Relaxed structures: Al4PAsSb2

In Al4PAsSb2, one Al atom in 36 (next to 1 As and 3 Sb) was replaced by Ti, Ga or In. All runs used one cell of 72 atoms, in which the atoms and the lattice relaxed.

Al4PAsSb2 (P3m1), relaxed in r2SCAN+D3(BJ)-ATM:
{"group": "P3m1", "cell": {"a": 4.128, "c": 13.626}, "sites": [["Al", "1a", 0, 0, 0.0008], ["Al", "1a", 0, 0, 0.4944], ["Al", "1b", "1/3", "2/3", 0.2703], ["Al", "1b", "1/3", "2/3", 0.7318], ["As", "1b", "1/3", "2/3", 0.5513], ["P", "1a", 0, 0, 0.3197], ["Sb", "1a", 0, 0, 0.8065], ["Sb", "1b", "1/3", "2/3", 0.0751]]}

Ti substituting for Al (next to 1 As and 3 Sb) in Al4PAsSb2 (P3m1), 1 in 36, spin-polarized, relaxed in r2SCAN:
{"group": "R3m", "cell": {"a": 12.424, "c": 41.159}, "sites": [["Al", "3a", 0, 0, 0.0903], ["Al", "3a", 0, 0, 0.2438], ["Al", "3a", 0, 0, 0.4235], ["Al", "3a", 0, 0, 0.5773], ["Al", "3a", 0, 0, 0.7568], ["Al", "9b", 0.11, 0.555, 0.668], ["Al", "9b", 0.1101, 0.555, 0.4972], ["Al", "9b", 0.1108, 0.5554, 0.8316], ["Al", "9b", 0.1109, 0.2217, 0.3334], ["Al", "9b", 0.111, 0.5555, 0.1649], ["Al", "9b", 0.1111, 0.2221, 0.6669], ["Al", "18c", 0.0003, 0.3324, 0.9106], ["Al", "18c", 0.0004, 0.3335, 0.09], ["As", "3a", 0, 0, 0.1837], ["As", "3a", 0, 0, 0.5173], ["As", "3a", 0, 0, 0.8471], ["As", "18c", 0.0003, 0.333, 0.8506], ["P", "9b", 0.1098, 0.5549, 0.4394], ["P", "9b", 0.1108, 0.5554, 0.7735], ["P", "9b", 0.1111, 0.2222, 0.4401], ["Sb", "3a", 0, 0, 0.0255], ["Sb", "3a", 0, 0, 0.3584], ["Sb", "3a", 0, 0, 0.6917], ["Sb", "9b", 0.1108, 0.2215, 0.9369], ["Sb", "9b", 0.1109, 0.5554, 0.2689], ["Sb", "9b", 0.111, 0.5555, 0.9353], ["Sb", "18c", 0.0012, 0.3336, 0.3585], ["Ti", "3a", 0, 0, 0.9084]]}

Ti substituting for Al (next to 1 As and 3 Sb) in Al4PAsSb2 (P3m1), 1 in 36, spin-polarized, relaxed in PBEsol:
{"group": "R3m", "cell": {"a": 12.395, "c": 40.971}, "sites": [["Al", "3a", 0, 0, 0.091], ["Al", "3a", 0, 0, 0.2435], ["Al", "3a", 0, 0, 0.424], ["Al", "3a", 0, 0, 0.5771], ["Al", "3a", 0, 0, 0.7582], ["Al", "9b", 0.1077, 0.5538, 0.4971], ["Al", "9b", 0.1106, 0.5553, 0.8316], ["Al", "9b", 0.1106, 0.5553, 0.6682], ["Al", "9b", 0.1106, 0.2212, 0.6672], ["Al", "9b", 0.1106, 0.2212, 0.3334], ["Al", "9b", 0.1109, 0.5555, 0.1648], ["Al", "18c", 0.0004, 0.3314, 0.9107], ["Al", "18c", 0.0007, 0.3335, 0.0903], ["As", "3a", 0, 0, 0.1834], ["As", "3a", 0, 0, 0.517], ["As", "3a", 0, 0, 0.8451], ["As", "18c", 0.0001, 0.3332, 0.8504], ["P", "9b", 0.1089, 0.5545, 0.4391], ["P", "9b", 0.1107, 0.5554, 0.7734], ["P", "9b", 0.1111, 0.5555, 0.1066], ["Sb", "3a", 0, 0, 0.026], ["Sb", "3a", 0, 0, 0.3588], ["Sb", "3a", 0, 0, 0.6927], ["Sb", "9b", 0.1073, 0.2146, 0.9368], ["Sb", "9b", 0.111, 0.5555, 0.2691], ["Sb", "9b", 0.1111, 0.5555, 0.9353], ["Sb", "18c", 0.0013, 0.3335, 0.3586], ["Ti", "3a", 0, 0, 0.9055]]}

Ti substituting for Al (next to 1 As and 3 Sb) in Al4PAsSb2 (P3m1), 1 in 36, spin-polarized, relaxed in r2SCAN+D3(BJ)-ATM:
{"group": "R3m", "cell": {"a": 12.374, "c": 41.015}, "sites": [["Al", "3a", 0, 0, 0.0903], ["Al", "3a", 0, 0, 0.4237], ["Al", "3a", 0, 0, 0.577], ["Al", "3a", 0, 0, 0.7568], ["Al", "3a", 0, 0, 0.9106], ["Al", "9b", 0.1099, 0.555, 0.8305], ["Al", "9b", 0.1101, 0.555, 0.0013], ["Al", "9b", 0.1107, 0.5554, 0.1649], ["Al", "9b", 0.1108, 0.2217, 0.6666], ["Al", "9b", 0.111, 0.5555, 0.4982], ["Al", "9b", 0.111, 0.2221, 0.0003], ["Al", "18c", 0.0003, 0.3323, 0.2439], ["Al", "18c", 0.0005, 0.3336, 0.4234], ["As", "3a", 0, 0, 0.1802], ["As", "3a", 0, 0, 0.517], ["As", "3a", 0, 0, 0.8506], ["As", "18c", 0.0003, 0.333, 0.1839], ["P", "9b", 0.1097, 0.5549, 0.7726], ["P", "9b", 0.1108, 0.5554, 0.1068], ["P", "9b", 0.1111, 0.2222, 0.7734], ["Sb", "3a", 0, 0, 0.0252], ["Sb", "3a", 0, 0, 0.359], ["Sb", "3a", 0, 0, 0.6918], ["Sb", "9b", 0.1106, 0.2212, 0.2704], ["Sb", "9b", 0.1109, 0.5554, 0.6022], ["Sb", "9b", 0.111, 0.5555, 0.2686], ["Sb", "18c", 0.0012, 0.3336, 0.6919], ["Ti", "3a", 0, 0, 0.2415]]}

Ga substituting for Al (next to 1 As and 3 Sb) in Al4PAsSb2 (P3m1), 1 in 36, relaxed in r2SCAN:
{"group": "R3m", "cell": {"a": 12.43, "c": 41.02}, "sites": [["Al", "3a", 0, 0, 0.2433], ["Al", "3a", 0, 0, 0.4227], ["Al", "3a", 0, 0, 0.5766], ["Al", "3a", 0, 0, 0.756], ["Al", "3a", 0, 0, 0.91], ["Al", "9b", 0.2219, 0.1109, 0.1684], ["Al", "9b", 0.2221, 0.111, 0.9998], ["Al", "9b", 0.2222, 0.4444, 0.333], ["Al", "9b", 0.2222, 0.1111, 0.333], ["Al", "9b", 0.2222, 0.1111, 0.8352], ["Al", "9b", 0.2222, 0.1111, 0.5019], ["Al", "18c", 0.0001, 0.3334, 0.91], ["Al", "18c", 0.0003, 0.3335, 0.0894], ["As", "3a", 0, 0, 0.1492], ["As", "3a", 0, 0, 0.4829], ["As", "3a", 0, 0, 0.8162], ["As", "18c", 0, 0.3333, 0.4829], ["Ga", "3a", 0, 0, 0.0888], ["P", "9b", 0.2221, 0.1111, 0.2266], ["P", "9b", 0.2222, 0.1111, 0.8934], ["P", "9b", 0.2222, 0.1111, 0.5601], ["Sb", "3a", 0, 0, 0.3083], ["Sb", "3a", 0, 0, 0.6417], ["Sb", "3a", 0, 0, 0.9751], ["Sb", "9b", 0.2221, 0.111, 0.0647], ["Sb", "9b", 0.2221, 0.1111, 0.3978], ["Sb", "9b", 0.2222, 0.1111, 0.7312], ["Sb", "18c", 0.0001, 0.3334, 0.6417]]}

Ga substituting for Al (next to 1 As and 3 Sb) in Al4PAsSb2 (P3m1), 1 in 36, relaxed in PBEsol:
{"group": "R3m", "cell": {"a": 12.403, "c": 40.879}, "sites": [["Al", "3a", 0, 0, 0.2431], ["Al", "3a", 0, 0, 0.4228], ["Al", "3a", 0, 0, 0.5764], ["Al", "3a", 0, 0, 0.7561], ["Al", "3a", 0, 0, 0.9098], ["Al", "9b", 0.2218, 0.1109, 0.1684], ["Al", "9b", 0.2221, 0.111, 0.9998], ["Al", "9b", 0.2222, 0.4444, 0.3329], ["Al", "9b", 0.2222, 0.1111, 0.8353], ["Al", "9b", 0.2222, 0.1111, 0.333], ["Al", "9b", 0.2222, 0.1111, 0.5019], ["Al", "18c", 0.0001, 0.3334, 0.9097], ["Al", "18c", 0.0003, 0.3335, 0.0895], ["As", "3a", 0, 0, 0.1492], ["As", "3a", 0, 0, 0.4831], ["As", "3a", 0, 0, 0.8164], ["As", "18c", 0, 0.3333, 0.4831], ["Ga", "3a", 0, 0, 0.0889], ["P", "9b", 0.2221, 0.111, 0.2268], ["P", "9b", 0.2222, 0.1111, 0.8936], ["P", "9b", 0.2222, 0.1111, 0.5602], ["Sb", "3a", 0, 0, 0.3082], ["Sb", "3a", 0, 0, 0.6415], ["Sb", "3a", 0, 0, 0.9749], ["Sb", "9b", 0.222, 0.111, 0.0647], ["Sb", "9b", 0.2221, 0.111, 0.3978], ["Sb", "9b", 0.2222, 0.1111, 0.7311], ["Sb", "18c", 0.0002, 0.3335, 0.6415]]}

Ga substituting for Al (next to 1 As and 3 Sb) in Al4PAsSb2 (P3m1), 1 in 36, relaxed in r2SCAN+D3(BJ)-ATM:
{"group": "R3m", "cell": {"a": 12.38, "c": 40.873}, "sites": [["Al", "3a", 0, 0, 0.2432], ["Al", "3a", 0, 0, 0.4228], ["Al", "3a", 0, 0, 0.5766], ["Al", "3a", 0, 0, 0.7561], ["Al", "3a", 0, 0, 0.9099], ["Al", "9b", 0.2218, 0.1109, 0.1684], ["Al", "9b", 0.2221, 0.111, 0.9998], ["Al", "9b", 0.2222, 0.4444, 0.333], ["Al", "9b", 0.2222, 0.1111, 0.333], ["Al", "9b", 0.2222, 0.1111, 0.8352], ["Al", "9b", 0.2222, 0.1111, 0.5019], ["Al", "18c", 0.0001, 0.3334, 0.9099], ["Al", "18c", 0.0003, 0.3335, 0.0895], ["As", "3a", 0, 0, 0.1492], ["As", "3a", 0, 0, 0.4829], ["As", "3a", 0, 0, 0.8162], ["As", "18c", 0, 0.3333, 0.4829], ["Ga", "3a", 0, 0, 0.0889], ["P", "9b", 0.2221, 0.111, 0.2267], ["P", "9b", 0.2222, 0.1111, 0.8934], ["P", "9b", 0.2222, 0.1111, 0.5601], ["Sb", "3a", 0, 0, 0.3083], ["Sb", "3a", 0, 0, 0.6416], ["Sb", "3a", 0, 0, 0.975], ["Sb", "9b", 0.2221, 0.111, 0.0647], ["Sb", "9b", 0.2221, 0.1111, 0.3978], ["Sb", "9b", 0.2222, 0.1111, 0.7311], ["Sb", "18c", 0.0001, 0.3334, 0.6416]]}

In substituting for Al (next to 1 As and 3 Sb) in Al4PAsSb2 (P3m1), 1 in 36, relaxed in r2SCAN:
{"group": "R3m", "cell": {"a": 12.453, "c": 41.106}, "sites": [["Al", "3a", 0, 0, 0.09], ["Al", "3a", 0, 0, 0.2441], ["Al", "3a", 0, 0, 0.4233], ["Al", "3a", 0, 0, 0.7566], ["Al", "3a", 0, 0, 0.9106], ["Al", "9b", 0.1097, 0.5549, 0.3345], ["Al", "9b", 0.1103, 0.5551, 0.1642], ["Al", "9b", 0.1109, 0.5554, 0.0003], ["Al", "9b", 0.111, 0.222, 0.0001], ["Al", "9b", 0.111, 0.2221, 0.1648], ["Al", "9b", 0.1111, 0.5555, 0.4981], ["Al", "18c", 0.0002, 0.3335, 0.7567], ["Al", "18c", 0.0012, 0.3336, 0.9105], ["As", "3a", 0, 0, 0.184], ["As", "3a", 0, 0, 0.5141], ["As", "3a", 0, 0, 0.8504], ["As", "18c", 0.0001, 0.3331, 0.5171], ["In", "3a", 0, 0, 0.5777], ["P", "9b", 0.1103, 0.5552, 0.1062], ["P", "9b", 0.111, 0.222, 0.1067], ["P", "9b", 0.1111, 0.5555, 0.4399], ["Sb", "3a", 0, 0, 0.0249], ["Sb", "3a", 0, 0, 0.3581], ["Sb", "3a", 0, 0, 0.6915], ["Sb", "9b", 0.1004, 0.5502, 0.2702], ["Sb", "9b", 0.1108, 0.5554, 0.9355], ["Sb", "9b", 0.111, 0.5555, 0.602], ["Sb", "18c", 0.001, 0.3336, 0.0252]]}

In substituting for Al (next to 1 As and 3 Sb) in Al4PAsSb2 (P3m1), 1 in 36, relaxed in PBEsol:
{"group": "R3m", "cell": {"a": 12.425, "c": 40.961}, "sites": [["Al", "3a", 0, 0, 0.0902], ["Al", "3a", 0, 0, 0.2441], ["Al", "3a", 0, 0, 0.4236], ["Al", "3a", 0, 0, 0.7569], ["Al", "3a", 0, 0, 0.9105], ["Al", "9b", 0.1098, 0.5549, 0.3346], ["Al", "9b", 0.1102, 0.5551, 0.1641], ["Al", "9b", 0.1109, 0.5555, 0.0004], ["Al", "9b", 0.111, 0.222, 0.0001], ["Al", "9b", 0.111, 0.222, 0.1648], ["Al", "9b", 0.1111, 0.5555, 0.4981], ["Al", "18c", 0.0003, 0.3336, 0.7569], ["Al", "18c", 0.0012, 0.3337, 0.9105], ["As", "3a", 0, 0, 0.1838], ["As", "3a", 0, 0, 0.514], ["As", "3a", 0, 0, 0.8502], ["As", "18c", 0, 0.3331, 0.5169], ["In", "3a", 0, 0, 0.5777], ["P", "9b", 0.1103, 0.5552, 0.106], ["P", "9b", 0.111, 0.222, 0.1066], ["P", "9b", 0.111, 0.5555, 0.4398], ["Sb", "3a", 0, 0, 0.025], ["Sb", "3a", 0, 0, 0.3584], ["Sb", "3a", 0, 0, 0.6917], ["Sb", "9b", 0.1005, 0.5503, 0.2702], ["Sb", "9b", 0.1108, 0.5554, 0.9355], ["Sb", "9b", 0.1111, 0.5555, 0.602], ["Sb", "18c", 0.0011, 0.3336, 0.0253]]}

In substituting for Al (next to 1 As and 3 Sb) in Al4PAsSb2 (P3m1), 1 in 36, relaxed in r2SCAN+D3(BJ)-ATM:
{"group": "R3m", "cell": {"a": 12.403, "c": 40.959}, "sites": [["Al", "3a", 0, 0, 0.0901], ["Al", "3a", 0, 0, 0.2441], ["Al", "3a", 0, 0, 0.4233], ["Al", "3a", 0, 0, 0.7567], ["Al", "3a", 0, 0, 0.9105], ["Al", "9b", 0.1098, 0.5549, 0.3345], ["Al", "9b", 0.1102, 0.5551, 0.1642], ["Al", "9b", 0.1109, 0.5554, 0.0003], ["Al", "9b", 0.111, 0.222, 0.0001], ["Al", "9b", 0.111, 0.2221, 0.1648], ["Al", "9b", 0.1111, 0.5555, 0.4981], ["Al", "18c", 0.0002, 0.3336, 0.7568], ["Al", "18c", 0.0012, 0.3336, 0.9105], ["As", "3a", 0, 0, 0.1839], ["As", "3a", 0, 0, 0.5141], ["As", "3a", 0, 0, 0.8504], ["As", "18c", 0.0001, 0.3331, 0.517], ["In", "3a", 0, 0, 0.5777], ["P", "9b", 0.1103, 0.5552, 0.1061], ["P", "9b", 0.111, 0.222, 0.1067], ["P", "9b", 0.111, 0.5555, 0.4399], ["Sb", "3a", 0, 0, 0.025], ["Sb", "3a", 0, 0, 0.3582], ["Sb", "3a", 0, 0, 0.6916], ["Sb", "9b", 0.1004, 0.5502, 0.2702], ["Sb", "9b", 0.1108, 0.5554, 0.9355], ["Sb", "9b", 0.111, 0.5555, 0.602], ["Sb", "18c", 0.001, 0.3336, 0.0252]]}
